Relaxed structures: MgPb3S4

Films of MgPb3S4 with (11-20) faces were cut to different thicknesses. Each has the bulk's composition, and bare surfaces. Indices refer to the conventional cell of the ordered crystal (R-3m). The in-plane lattice was held at the bulk's, and all atoms relaxed.

The (11-20) surface of MgPb3S4 (R-3m), 4.0 Å film, relaxed in HSE06:
16
Lattice="13.7183 0.0003 0 -1.2094 6.9502 0 0 0 15.0181" pbc="T T F"
Pb 6.859 0 6.41
Pb 3.088 1.695 6.485
Pb 9.421 5.255 6.485
S 11.866 1.358 6.676
S 0.643 5.593 6.676
S 8.116 2.706 6.848
S 4.392 4.244 6.848
Mg -0.605 3.475 7.355
Mg 0 0 7.663
S 4.997 0.769 8.17
S 7.512 6.182 8.17
S 1.248 2.118 8.342
S 11.261 4.833 8.342
Pb 10.025 1.78 8.533
Pb 2.483 5.171 8.533
Pb 6.254 3.475 8.608

The (11-20) surface of MgPb3S4 (R-3m), 4.0 Å film, relaxed in PBEsol:
16
Lattice="13.5928 -0.0009 0 -1.1989 6.89 0 0 0 15.0181" pbc="T T F"
Pb 6.796 0 6.448
Pb 3.075 1.605 6.505
Pb 9.319 5.284 6.505
S 11.749 1.32 6.658
S 0.645 5.569 6.658
S 8.037 2.698 6.784
S 4.356 4.191 6.784
Mg -0.599 3.445 7.331
Mg 0 0 7.687
S 4.956 0.746 8.234
S 7.438 6.143 8.234
S 1.245 2.124 8.36
S 11.149 4.765 8.36
Pb 9.918 1.839 8.514
Pb 2.476 5.05 8.514
Pb 6.197 3.445 8.57

The (11-20) surface of MgPb3S4 (R-3m), 4.0 Å film, relaxed in r2SCAN:
16
Lattice="13.7815 0.0124 0 -1.2088 6.9468 0 0 0 15.0181" pbc="T T F"
Pb 6.891 0.006 6.404
Pb 3.107 1.686 6.481
Pb 9.465 5.273 6.481
S 11.922 1.371 6.678
S 0.651 5.588 6.678
S 8.153 2.717 6.845
S 4.419 4.242 6.845
Mg -0.604 3.473 7.355
Mg 0 0 7.663
S 5.024 0.769 8.174
S 7.549 6.19 8.174
S 1.256 2.114 8.34
S 11.317 4.845 8.34
Pb 10.07 1.799 8.537
Pb 2.503 5.16 8.537
Pb 6.286 3.48 8.614

The (11-20) surface of MgPb3S4 (R-3m), 6.1 Å film, relaxed in HSE06:
24
Lattice="13.7183 0.0003 0 -1.2094 6.9502 0 0 0 17.0362" pbc="T T F"
Pb 3.231 2.065 6.445
S 8.116 2.603 6.444
S 4.392 4.347 6.444
Pb 9.278 4.886 6.445
Pb 6.859 0 6.573
S 12.356 1.261 6.638
S 0.153 5.689 6.638
Mg -0.605 3.475 6.931
Mg 0 0 8.518
S 5.021 0.845 8.518
Pb 10.422 1.687 8.518
S 1.455 2.435 8.518
Pb 6.254 3.475 8.518
S 11.054 4.516 8.518
Pb 2.086 5.264 8.518
S 7.488 6.105 8.518
Mg -0.605 3.475 10.105
S 12.356 1.261 10.398
S 0.153 5.689 10.398
Pb 6.859 0 10.463
Pb 3.231 2.065 10.591
S 8.116 2.603 10.592
S 4.392 4.347 10.592
Pb 9.278 4.886 10.591

The (11-20) surface of MgPb3S4 (R-3m), 6.1 Å film, relaxed in PBEsol:
24
Lattice="13.5928 -0.0009 0 -1.1989 6.89 0 0 0 17.0362" pbc="T T F"
Pb 3.187 1.981 6.472
S 8.053 2.577 6.489
S 4.341 4.312 6.489
Pb 9.207 4.908 6.472
Pb 6.796 0 6.572
S 12.213 1.215 6.634
S 0.181 5.675 6.634
Mg -0.599 3.445 6.931
Mg 0 0 8.518
S 4.934 0.832 8.518
Pb 10.274 1.698 8.518
S 1.389 2.394 8.518
Pb 6.197 3.445 8.518
S 11.005 4.495 8.518
Pb 2.12 5.191 8.518
S 7.46 6.057 8.518
Mg -0.599 3.445 10.105
S 12.213 1.215 10.402
S 0.181 5.675 10.402
Pb 6.796 0 10.464
S 8.053 2.577 10.547
S 4.341 4.312 10.547
Pb 3.187 1.981 10.564
Pb 9.207 4.908 10.564

The (11-20) surface of MgPb3S4 (R-3m), 6.1 Å film, relaxed in r2SCAN:
24
Lattice="13.7815 0.0124 0 -1.2088 6.9468 0 0 0 17.0362" pbc="T T F"
Pb 3.247 2.045 6.448
Pb 9.326 4.914 6.448
S 8.162 2.615 6.456
S 4.41 4.345 6.456
Pb 6.891 0.006 6.562
S 12.408 1.268 6.632
S 0.165 5.691 6.632
Mg -0.604 3.473 6.923
Mg 0 0 8.518
S 5.045 0.846 8.518
Pb 10.463 1.698 8.518
S 1.446 2.429 8.518
Pb 6.286 3.48 8.518
S 11.127 4.531 8.518
Pb 2.11 5.261 8.518
S 7.528 6.113 8.518
Mg -0.604 3.473 10.113
S 12.408 1.268 10.404
S 0.165 5.691 10.404
Pb 6.891 0.006 10.474
Pb 3.247 2.045 10.588
S 8.162 2.615 10.58
S 4.41 4.345 10.58
Pb 9.326 4.914 10.588

The (11-20) surface of MgPb3S4 (R-3m), 8.1 Å film, relaxed in HSE06:
32
Lattice="13.7183 0.0003 0 -1.2094 6.9502 0 0 0 19.0542" pbc="T T F"
Pb 6.859 0 6.171
Pb 3.122 1.744 6.215
Pb 9.387 5.206 6.215
S 11.959 1.362 6.377
S 8.123 2.715 6.436
S 4.386 4.235 6.436
S 0.549 5.589 6.377
Mg -0.605 3.475 7.061
Mg 0 0 7.426
S 4.986 0.767 7.946
S 7.523 6.183 7.946
S 1.271 2.162 8.119
S 11.238 4.789 8.119
Pb 10.076 1.851 8.234
Pb 6.254 3.475 8.243
Pb 2.432 5.099 8.234
Pb 6.859 0 10.811
Pb 3.037 1.624 10.82
Pb 9.472 5.326 10.82
S 11.843 1.314 10.936
S 0.666 5.637 10.936
S 8.127 2.708 11.108
S 4.381 4.242 11.108
Mg -0.605 3.475 11.628
Mg 0 0 11.994
S 4.99 0.76 12.619
S 7.519 6.19 12.619
S 1.154 2.114 12.677
S 11.355 4.837 12.677
Pb 9.991 1.731 12.839
Pb 2.518 5.22 12.839
Pb 6.254 3.475 12.883

The (11-20) surface of MgPb3S4 (R-3m), 8.1 Å film, relaxed in PBEsol:
32
Lattice="13.5928 -0.0009 0 -1.1989 6.89 0 0 0 19.0542" pbc="T T F"
Pb 6.796 0 6.305
Pb 3.074 1.678 6.356
S 8.043 2.702 6.447
S 4.351 4.187 6.447
Pb 9.32 5.211 6.356
S 11.865 1.305 6.476
S 0.529 5.584 6.476
Mg -0.599 3.445 7.148
Mg 0 0 7.639
S 4.938 0.756 8.112
S 7.456 6.133 8.112
Pb 9.95 1.869 8.307
S 1.246 2.18 8.284
Pb 6.197 3.445 8.293
S 11.148 4.709 8.284
Pb 2.444 5.02 8.307
Pb 3.043 1.575 10.747
Pb 9.351 5.314 10.747
Pb 6.796 0 10.761
S 11.748 1.264 10.77
S 0.646 5.625 10.77
S 8.055 2.688 10.942
S 4.338 4.201 10.942
Mg -0.599 3.445 11.416
Mg 0 0 11.906
S 4.95 0.742 12.608
S 1.129 2.139 12.578
S 11.265 4.75 12.578
S 7.444 6.147 12.608
Pb 9.92 1.766 12.698
Pb 6.197 3.445 12.75
Pb 2.474 5.123 12.698

The (11-20) surface of MgPb3S4 (R-3m), 8.1 Å film, relaxed in r2SCAN:
32
Lattice="13.7815 0.0124 0 -1.2088 6.9468 0 0 0 19.0542" pbc="T T F"
Pb 6.891 0.006 6.183
Pb 3.129 1.744 6.244
Pb 9.444 5.216 6.244
S 12.025 1.369 6.421
S 8.158 2.727 6.445
S 4.414 4.233 6.445
S 0.548 5.59 6.421
Mg -0.604 3.473 7.105
Mg 0 0 7.49
S 5.01 0.771 7.97
S 7.563 6.189 7.97
S 1.274 2.165 8.169
S 11.299 4.794 8.169
Pb 10.114 1.863 8.267
Pb 6.286 3.48 8.267
Pb 2.459 5.096 8.267
Pb 6.891 0.006 10.787
Pb 3.063 1.623 10.788
Pb 9.51 5.336 10.788
S 11.903 1.32 10.885
S 0.67 5.639 10.885
S 8.167 2.715 11.085
S 4.405 4.244 11.085
Mg -0.604 3.473 11.564
Mg 0 0 11.949
S 5.019 0.759 12.609
S 1.152 2.117 12.633
S 11.421 4.843 12.633
S 7.554 6.2 12.609
Pb 10.048 1.742 12.811
Pb 2.525 5.217 12.811
Pb 6.286 3.48 12.871

The (11-20) surface of MgPb3S4 (R-3m), 10.1 Å film, relaxed in HSE06:
40
Lattice="13.7183 0.0003 0 -1.2094 6.9502 0 0 0 21.0723" pbc="T T F"
Pb 6.859 0 6.277
Pb 3.069 1.945 6.421
S 8.298 2.632 6.38
S 4.211 4.319 6.38
Pb 9.44 5.006 6.421
S 12.296 1.248 6.692
S 0.213 5.702 6.692
Mg -0.605 3.475 7.163
S 5.051 0.826 8.128
S 7.458 6.125 8.128
Pb 6.254 3.475 8.268
Pb 10.233 1.713 8.363
Pb 2.276 5.238 8.363
Mg 0 0 8.464
S 1.332 2.449 8.55
S 11.177 4.501 8.55
Pb 6.859 0 10.536
S 12.331 1.136 10.536
Pb 3.202 1.878 10.536
S 8.044 2.653 10.536
Mg -0.605 3.475 10.536
S 4.465 4.297 10.536
Pb 9.307 5.073 10.536
S 0.178 5.814 10.536
S 1.332 2.449 12.522
S 11.177 4.501 12.522
Mg 0 0 12.608
Pb 10.233 1.713 12.71
Pb 2.276 5.238 12.71
Pb 6.254 3.475 12.804
S 5.051 0.826 12.945
S 7.458 6.125 12.945
Mg -0.605 3.475 13.909
S 12.296 1.248 14.38
S 0.213 5.702 14.38
Pb 3.069 1.945 14.651
S 8.298 2.632 14.692
S 4.211 4.319 14.692
Pb 9.44 5.006 14.651
Pb 6.859 0 14.795

The (11-20) surface of MgPb3S4 (R-3m), 10.1 Å film, relaxed in PBEsol:
40
Lattice="13.5928 -0.0009 0 -1.1989 6.89 0 0 0 21.0723" pbc="T T F"
Pb 6.796 0 6.341
S 8.203 2.62 6.42
S 4.19 4.269 6.42
Pb 3.012 1.874 6.493
Pb 9.382 5.015 6.493
S 12.157 1.2 6.7
S 0.237 5.689 6.7
Mg -0.599 3.445 7.15
S 4.981 0.809 8.207
S 7.413 6.081 8.207
Pb 6.197 3.445 8.306
Pb 10.107 1.725 8.404
Pb 2.287 5.164 8.404
Mg 0 0 8.479
S 1.266 2.42 8.598
S 11.128 4.469 8.598
Pb 6.796 0 10.536
S 12.167 1.076 10.536
Pb 3.179 1.789 10.536
S 7.989 2.626 10.536
Mg -0.599 3.445 10.536
S 4.405 4.263 10.536
Pb 9.215 5.1 10.536
S 0.226 5.813 10.536
S 1.266 2.42 12.474
S 11.128 4.469 12.474
Mg 0 0 12.593
Pb 10.107 1.725 12.668
Pb 2.287 5.164 12.668
Pb 6.197 3.445 12.766
S 4.981 0.809 12.865
S 7.413 6.081 12.865
Mg -0.599 3.445 13.922
S 12.157 1.2 14.373
S 0.237 5.689 14.373
Pb 3.012 1.874 14.579
Pb 9.382 5.015 14.579
Pb 6.796 0 14.731
S 8.203 2.62 14.652
S 4.19 4.269 14.652

The (11-20) surface of MgPb3S4 (R-3m), 10.1 Å film, relaxed in r2SCAN:
40
Lattice="13.7815 0.0124 0 -1.2088 6.9468 0 0 0 21.0723" pbc="T T F"
Pb 6.891 0.006 6.27
Pb 3.081 1.936 6.424
S 8.338 2.641 6.386
S 4.235 4.318 6.386
Pb 9.492 5.023 6.424
S 12.349 1.256 6.689
S 0.224 5.703 6.689
Mg -0.604 3.473 7.154
S 5.075 0.827 8.13
S 7.498 6.132 8.13
Pb 6.286 3.48 8.274
Pb 10.276 1.721 8.369
Pb 2.297 5.238 8.369
Mg 0 0 8.464
S 1.326 2.448 8.557
S 11.247 4.511 8.557
Pb 6.891 0.006 10.536
S 12.383 1.136 10.536
Pb 3.215 1.857 10.536
S 8.087 2.664 10.536
Mg -0.604 3.473 10.536
S 4.485 4.295 10.536
Pb 9.358 5.102 10.536
S 0.19 5.823 10.536
S 1.326 2.448 12.515
S 11.247 4.511 12.515
Mg 0 0 12.608
Pb 10.276 1.721 12.704
Pb 2.297 5.238 12.704
Pb 6.286 3.48 12.798
S 5.075 0.827 12.942
S 7.498 6.132 12.942
Mg -0.604 3.473 13.919
S 12.349 1.256 14.383
S 0.224 5.703 14.383
Pb 3.081 1.936 14.648
Pb 9.492 5.023 14.648
S 8.338 2.641 14.686
S 4.235 4.318 14.686
Pb 6.891 0.006 14.802
